Relaxed structures: Cd2HgTe3

In Cd2HgTe3, every Te atom was replaced by S or Se. Each began in the structure of Cd2HgTe3, and the atoms and the lattice relaxed within its symmetry.

Cd2HgTe3 (I4/mmm), unstable to distortion according to a learned potential, relaxed in r2SCAN (VASP):
{"group": "I4/mmm", "cell": {"a": 4.284, "c": 18.495}, "sites": [["Cd", "4e", 0, 0, 0.3328], ["Hg", "2a", 0, 0, 0], ["Te", "2b", 0, 0, 0.5], ["Te", "4e", 0, 0, 0.1701]]}

Cd2HgTe3 (I4/mmm), unstable to distortion according to a learned potential, relaxed in PBEsol (VASP):
{"group": "I4/mmm", "cell": {"a": 4.231, "c": 18.173}, "sites": [["Cd", "4e", 0, 0, 0.3332], ["Hg", "2a", 0, 0, 0], ["Te", "2b", 0, 0, 0.5], ["Te", "4e", 0, 0, 0.1695]]}

Cd2HgTe3 (I4/mmm), unstable to distortion according to a learned potential, relaxed in LDA (SIESTA):
{"group": "I4/mmm", "cell": {"a": 4.203, "c": 17.922}, "sites": [["Cd", "4e", 0, 0, 0.3327], ["Hg", "2a", 0, 0, 0], ["Te", "2b", 0, 0, 0.5], ["Te", "4e", 0, 0, 0.168]]}

Cd2HgS3 (I4/mmm), unstable to distortion according to a learned potential, relaxed in r2SCAN (VASP):
{"group": "I4/mmm", "cell": {"a": 3.862, "c": 16.618}, "sites": [["Cd", "4e", 0, 0, 0.3328], ["Hg", "2a", 0, 0, 0], ["S", "2b", 0, 0, 0.5], ["S", "4e", 0, 0, 0.1685]]}

Cd2HgS3 (I4/mmm), unstable to distortion according to a learned potential, relaxed in PBEsol (VASP):
{"group": "I4/mmm", "cell": {"a": 3.817, "c": 16.475}, "sites": [["Cd", "4e", 0, 0, 0.3323], ["Hg", "2a", 0, 0, 0], ["S", "2b", 0, 0, 0.5], ["S", "4e", 0, 0, 0.1686]]}

Cd2HgS3 (I4/mmm), unstable to distortion according to a learned potential, relaxed in LDA (SIESTA):
{"group": "I4/mmm", "cell": {"a": 3.792, "c": 16.177}, "sites": [["Cd", "4e", 0, 0, 0.3329], ["Hg", "2a", 0, 0, 0], ["S", "2b", 0, 0, 0.5], ["S", "4e", 0, 0, 0.1683]]}

Cd2HgSe3 (I4/mmm), unstable to distortion according to a learned potential, relaxed in r2SCAN (VASP):
{"group": "I4/mmm", "cell": {"a": 4.018, "c": 17.351}, "sites": [["Cd", "4e", 0, 0, 0.3322], ["Hg", "2a", 0, 0, 0], ["Se", "2b", 0, 0, 0.5], ["Se", "4e", 0, 0, 0.1689]]}

Cd2HgSe3 (I4/mmm), unstable to distortion according to a learned potential, relaxed in PBEsol (VASP):
{"group": "I4/mmm", "cell": {"a": 3.984, "c": 17.089}, "sites": [["Cd", "4e", 0, 0, 0.3327], ["Hg", "2a", 0, 0, 0], ["Se", "2b", 0, 0, 0.5], ["Se", "4e", 0, 0, 0.1691]]}

Cd2HgSe3 (I4/mmm), unstable to distortion according to a learned potential, relaxed in LDA (SIESTA):
{"group": "I4/mmm", "cell": {"a": 3.952, "c": 16.844}, "sites": [["Cd", "4e", 0, 0, 0.333], ["Hg", "2a", 0, 0, 0], ["Se", "2b", 0, 0, 0.5], ["Se", "4e", 0, 0, 0.1685]]}
